Relaxed structures: NiSi3P4

One point defect at a time was put into NiSi3P4: Si vacancy (site 1 of 2); Ni-on-P antisite; P interstitial. The perfect cell has 32 atoms. Its lattice was held, and the atoms relaxed.

A neutral Si vacancy (site 1 of 2) in NiSi3P4 (I-42m), 32-atom cell, relaxed in PBEsol (VASP):
{"group": "I-4", "cell": {"a": 7.301, "c": 20.705}, "sites": [["Ni", "8g", 0.2456, 0.2471, 0.8756], ["P", "8g", 0.0046, 0.7509, 0.1836], ["P", "8g", 0.0093, 0.2522, 0.4347], ["P", "8g", 0.0097, 0.7489, 0.6827], ["P", "8g", 0.0153, 0.2318, 0.9423], ["Si", "2b", 0, 0, 0.5], ["Si", "2c", 0, 0.5, 0.25], ["Si", "2d", 0, 0.5, 0.75], ["Si", "4e", 0, 0, 0.2505], ["Si", "4f", 0, 0.5, 0.5046], ["Si", "8g", 0.2367, 0.748, 0.8802]]}

A neutral Ni-on-P antisite in NiSi3P4 (I-42m), 32-atom cell, spin-polarized, relaxed in PBEsol (VASP):
32
Lattice="5.1625 5.1625 0 -5.1625 5.1625 0 0 5.1625 10.3526" pbc="T T T"
Si -2.568 2.595 0.047
P 1.201 3.893 1.223
P -1.27 6.363 1.223
P 3.964 6.421 1.258
P 1.259 9.126 1.258
Si 2.566 5.166 2.535
Si 0.003 7.728 2.535
Si 0.099 2.496 2.726
Si -2.667 5.261 2.726
P -1.4 3.762 3.877
P 1.318 6.481 3.935
P -1.254 9.071 3.89
Ni -3.622 6.703 4.086
Si -0.068 5.094 5.07
Si 0.155 10.48 5.065
Ni 2.548 7.711 5.189
Ni -2.297 8.028 5.416
P -1.361 6.394 6.38
P -3.931 8.964 6.38
P 1.279 8.977 6.361
P -1.348 11.604 6.361
Si -0.035 7.717 7.722
Si -2.608 10.29 7.722
Si 2.518 10.257 7.76
Si -0.068 12.843 7.76
P 1.201 6.364 9.108
P -1.261 9.064 9.103
P 3.888 9.05 9.121
P 1.257 11.582 9.142
Ni -0.01 10.315 10.318
Ni 5.128 10.291 10.346
Si 2.547 7.709 10.35

A neutral P interstitial in NiSi3P4 (I-42m), 32-atom cell, relaxed in PBEsol (VASP):
33
Lattice="5.1625 5.1625 0 -5.1625 5.1625 0 0 5.1625 10.3526" pbc="T T T"
Ni -4.665 5.674 0.182
Si -3.058 7.28 0.54
P 3.916 6.501 1.231
P 1.325 9.092 1.231
P 1.135 3.964 1.328
P -1.212 6.311 1.328
Si 2.578 5.185 2.559
Si 0.008 7.754 2.559
Si -0.087 2.652 2.674
Si -2.525 5.089 2.674
P -3.882 6.457 3.849
P 1.33 6.506 3.926
P -1.344 8.995 3.872
P -1.393 3.783 4.095
Ni -2.618 7.721 4.982
Si -0.017 10.322 5.113
Si -0.006 5.17 5.185
Ni 2.507 7.683 5.242
P -1.489 6.477 6.268
P -3.862 8.85 6.268
P 1.294 9.028 6.367
P -1.311 11.632 6.367
Si -0.187 7.786 7.541
Si -2.553 10.152 7.541
Si 2.621 10.247 7.835
Si -0.092 12.96 7.835
P 1.23 6.407 8.647
P 2.857 8.033 8.925
P 4.58 9.756 8.988
P -1.273 9.066 9.07
P 1.188 11.527 9.12
Ni -0.058 10.281 10.346
Si 2.547 12.886 10.275
